Relaxed structures: SnBiSe

One point defect at a time was put into SnBiSe: Bi vacancy (next to 3 Bi and 3 Se); B interstitial. The perfect cell has 24 atoms. Its lattice was held, and the atoms relaxed.

SnBiSe (P3m1), relaxed in LDA (SIESTA):
{"group": "P3m1", "cell": {"a": 4.307, "c": 10.781}, "sites": [["Bi", "1a", 0, 0, 0.0029], ["Bi", "1b", "1/3", "2/3", 0.8425], ["Se", "1b", "1/3", "2/3", 0.3347], ["Se", "1c", "2/3", "1/3", 0.6456], ["Sn", "1a", 0, 0, 0.5137], ["Sn", "1c", "2/3", "1/3", 0.2027]]}

A neutral Bi vacancy (next to 3 Bi and 3 Se) in SnBiSe (P3m1), 24-atom cell, relaxed in r2SCAN+rVV10 (our DFT code):
{"group": "P3m1", "cell": {"a": 8.623, "c": 11.253}, "sites": [["Bi", "1b", "1/3", "2/3", 0.0037], ["Bi", "3d", 0.2973, 0.1486, 0.9937], ["Bi", "3d", 0.5008, 0.0016, 0.8527], ["Se", "1a", 0, 0, 0.3387], ["Se", "1c", "2/3", "1/3", 0.6481], ["Se", "3d", 0.01, 0.505, 0.334], ["Se", "3d", 0.1631, 0.3261, 0.648], ["Sn", "1b", "1/3", "2/3", 0.5144], ["Sn", "1c", "2/3", "1/3", 0.1086], ["Sn", "3d", 0.1711, 0.3422, 0.2168], ["Sn", "3d", 0.3296, 0.1648, 0.5247]]}

A neutral Bi vacancy (next to 3 Bi and 3 Se) in SnBiSe (P3m1), 24-atom cell, relaxed in rVV10 (our DFT code):
{"group": "P3m1", "cell": {"a": 8.816, "c": 11.372}, "sites": [["Bi", "1b", "1/3", "2/3", 0.0003], ["Bi", "3d", 0.2961, 0.148, 0.9909], ["Bi", "3d", 0.5009, 0.0017, 0.8498], ["Se", "1a", 0, 0, 0.3397], ["Se", "1c", "2/3", "1/3", 0.6493], ["Se", "3d", 0.0062, 0.5031, 0.3341], ["Se", "3d", 0.1643, 0.3285, 0.6507], ["Sn", "1b", "1/3", "2/3", 0.5172], ["Sn", "1c", "2/3", "1/3", 0.1142], ["Sn", "3d", 0.1704, 0.3407, 0.2168], ["Sn", "3d", 0.3308, 0.1654, 0.5253]]}

A neutral Bi vacancy (next to 3 Bi and 3 Se) in SnBiSe (P3m1), 24-atom cell, relaxed in LDA (SIESTA):
{"group": "P3m1", "cell": {"a": 8.613, "c": 10.781}, "sites": [["Bi", "1b", "1/3", "2/3", 0.0061], ["Bi", "3d", 0.2967, 0.1483, 0.9954], ["Bi", "3d", 0.5007, 0.0013, 0.847], ["Se", "1a", 0, 0, 0.3429], ["Se", "1c", "2/3", "1/3", 0.652], ["Se", "3d", 0.1665, 0.333, 0.6529], ["Se", "3d", 0.501, 0.0019, 0.3359], ["Sn", "1b", "1/3", "2/3", 0.5144], ["Sn", "1c", "2/3", "1/3", 0.1302], ["Sn", "3d", 0.1692, 0.3384, 0.2092], ["Sn", "3d", 0.3327, 0.1664, 0.5188]]}

A neutral B interstitial in SnBiSe (P3m1), 24-atom cell, relaxed in r2SCAN+rVV10 (our DFT code):
25
Lattice="4.3116 -7.4679 0 -8.6232 0 0 0 0 -11.2527" pbc="T T T"
Bi -0.035 -7.448 -11.226
Bi -4.255 -5.011 -9.554
Bi 0.011 -4.907 -9.555
Bi -6.524 -1.29 -9.555
Bi -2.196 -1.221 -9.528
Se -1.753 -6.456 -7.179
Se 0.097 -2.546 -7.222
Se 2.156 -6.286 -7.085
Se -4.257 -2.458 -7.085
Sn -4.179 -7.426 -5.86
Sn -2.126 -3.87 -5.86
Sn 2.142 -3.726 -5.743
Sn -4.13 -0.105 -5.713
Se -1.512 -1.617 -4.201
Se -4.287 -4.993 -3.761
Se -0.073 -4.889 -3.639
Se -6.582 -1.226 -3.639
B -3.133 -0.68 -3.634
Sn 1.887 -6.303 -2.383
Sn -4.377 -2.217 -2.383
Sn -2.3 -6.14 -2.304
Sn 0.129 -2.564 -2.179
Bi -6.388 -3.78 -0.033
Bi -2.169 -3.692 -0.033
Bi -0.043 -0.01 -0.033

A neutral B interstitial in SnBiSe (P3m1), 24-atom cell, relaxed in rVV10 (our DFT code):
25
Lattice="4.408 -7.6348 0 -8.8159 0 0 0 0 -11.3723" pbc="T T T"
Bi -6.455 -3.908 -11.365
Bi -0.03 -7.618 -11.326
Bi -2.205 -3.779 -11.346
Bi -0.033 -0.019 -11.346
Bi 0.046 -5.022 -9.62
Bi -6.648 -1.346 -9.62
Bi -2.252 -1.245 -9.575
Bi -4.286 -5.16 -9.538
Se -1.992 -6.485 -7.431
Se 0.064 -2.582 -7.375
Se 2.183 -6.402 -7.214
Se -4.384 -2.507 -7.214
Sn -4.3 -7.553 -5.992
Sn -2.221 -3.952 -5.992
Sn 2.174 -3.8 -5.849
Sn -4.3 -0.062 -5.728
Se -1.515 -1.67 -4.219
Se -4.402 -5.093 -3.831
Se -0.07 -5.022 -3.703
Se -6.705 -1.246 -3.703
B -3.103 -0.754 -3.619
Sn 1.947 -6.434 -2.404
Sn -4.474 -2.286 -2.404
Sn -2.358 -6.273 -2.333
Sn 0.221 -2.672 -2.129

A neutral B interstitial in SnBiSe (P3m1), 24-atom cell, relaxed in LDA (SIESTA):
25
Lattice="4.3066 -7.4593 0 -8.6132 0 0 0 0 -10.7811" pbc="T T T"
Bi -0.068 -7.42 -10.771
Bi 0.058 -4.873 -9.116
Bi -6.518 -1.343 -9.116
Bi -4.184 -5.044 -8.961
Bi -2.23 -1.199 -9.024
Se -1.949 -6.334 -7.151
Se 0.022 -2.499 -7.023
Se 2.113 -6.243 -6.875
Se -4.304 -2.438 -6.875
Sn -4.182 -7.351 -5.658
Sn -2.185 -3.891 -5.658
Sn 2.108 -3.704 -5.49
Sn -4.232 -0.043 -5.338
Se -1.416 -1.669 -4.007
Se -4.321 -4.965 -3.664
Se -0.067 -4.923 -3.568
Se -6.537 -1.21 -3.568
B -3.005 -0.752 -3.399
Sn 1.95 -6.3 -2.238
Sn -2.266 -6.151 -2.152
Sn -4.336 -2.268 -2.238
Sn 0.207 -2.606 -1.924
Bi -6.244 -3.854 -0.089
Bi -2.182 -3.673 -0.029
Bi -0.064 -0.004 -0.029
